Relaxed structures: KIn2Ga

In KIn2Ga, every In atom was replaced by Mg, Al or Zn. Each began in the structure of KIn2Ga, and the atoms and the lattice relaxed within its symmetry.

KIn2Ga (F-43m), relaxed in PBEsol (VASP):
{"group": "F-43m", "cell": {"a": 7.433}, "sites": [["Ga", "4c", 0.25, 0.25, 0.25], ["In", "4b", 0, 0, 0.5], ["In", "4d", 0.25, 0.25, 0.75], ["K", "4a", 0, 0, 0]]}

KAl2Ga (F-43m), held on the lattice of KIn2Ga, relaxed in PBEsol (VASP):
{"group": "F-43m", "cell": {"a": 7.435}, "sites": [["Al", "4b", 0, 0, 0.5], ["Al", "4d", 0.25, 0.25, 0.75], ["Ga", "4c", 0.25, 0.25, 0.25], ["K", "4a", 0, 0, 0]]}
